Computed properties of Co2Cu2Ag3Al (P4mm)

This crystal was derived from Co2Cu5Al (Pmm2; itself made from Cu by substitution) by replacing 60% of the Cu by Ag in an ordered pattern.

VASP relaxed the cell in r2SCAN, with PBE PAW potentials (Al, Co, Cu, Ag), a 500 eV cutoff, Gaussian smearing of 0.1 eV. That geometry also served for BEEF-vdW (VASP). A copy was also relaxed with PBEsol (GPAW) and the machine-learned potential MACE-MPA-0.

Computing times, on virtual CPUs of a shared Intel Xeon server
Method | k-points | One run
r2SCAN (VASP) | 15×11×4 | not given
r2SCAN (GPAW) | 15×11×4 | 34 min on 8 CPUs
PBEsol (GPAW) | 15×11×4 | 11 min on 8 CPUs
BEEF-vdW (VASP) | 15×11×4 | not given
MACE-MPA-0 | n/a | under 1 s on 1 CPU
PBEsol+DMFT (w2dynamics) | 12×12×2 | not given
One run is the wall time to compute the 8-atom cell from scratch, at fixed geometry with those k-points, plus any analysis of its bands, orbitals and charges, which differs between methods. DMFT's k-points and times are for primitive cells, which can have fewer atoms, and one run covers its bands and all the iterations of its loop.

The cell's proportions changed by 78% as it relaxed. r2SCAN tends to overstate a metal's moments. BEEF-vdW is a GGA with nonlocal correlation for dispersion forces, fitted with surface chemistry in mind. The density of states is a broadened average over interpolated bands, and can be 20% or more from the value at the Fermi level itself. The spins were started parallel, and another order may lie lower.

Tetragonal, P4mm (No. 99), with a = 2.802 Å, c = 14.083 Å
Al 1b (1/2, 1/2, 0.3940)
Co 1a (0, 0, 0.4866), 1b (1/2, 1/2, 0.1162)
Cu 1a (0, 0, 0.0095), 1a (0, 0, 0.7468)
Ag 1b (1/2, 1/2, 0.8776), 1b (1/2, 1/2, 0.6182), 1a (0, 0, 0.2511)

At 0 K, MACE-MPA-0 finds it unstable, with imaginary vibration in a supercell of 32 atoms (down to 72i cm⁻¹). In r2SCAN it is unstable against its elements.

Property | Method and value
Formation energy (eV/atom) | r2SCAN gives 0.138, PBEsol gives 0.113, MACE-MPA-0 gives 0.112
Spin moment per atom (μB) | r2SCAN gives 0.22, PBEsol gives 0.21, BEEF-vdW gives 0.20
Volume per atom (Å³) | r2SCAN gives 13.82, PBEsol gives 13.46, MACE-MPA-0 gives 14.12
Bulk modulus (GPa) | MACE-MPA-0 gives 118
Density of states within 0.4 eV of E_F (states/eV per atom) | r2SCAN gives 0.53, PBEsol gives 0.78, BEEF-vdW gives 0.73

It has no band gap in r2SCAN. In GPAW, r2SCAN converged to another spin state. Dynamical mean-field theory (PBEsol+DMFT in w2dynamics; U = 7.3 eV and J = 0.88 eV on Co d) describes the paramagnet at 600 K. Such results depend on U and J. The paramagnet is a metal whose quasiparticles are damped, so its mass enhancement is rough. It has a mass enhancement of 5.9 and unscreened d moments of up to 1.6 μB.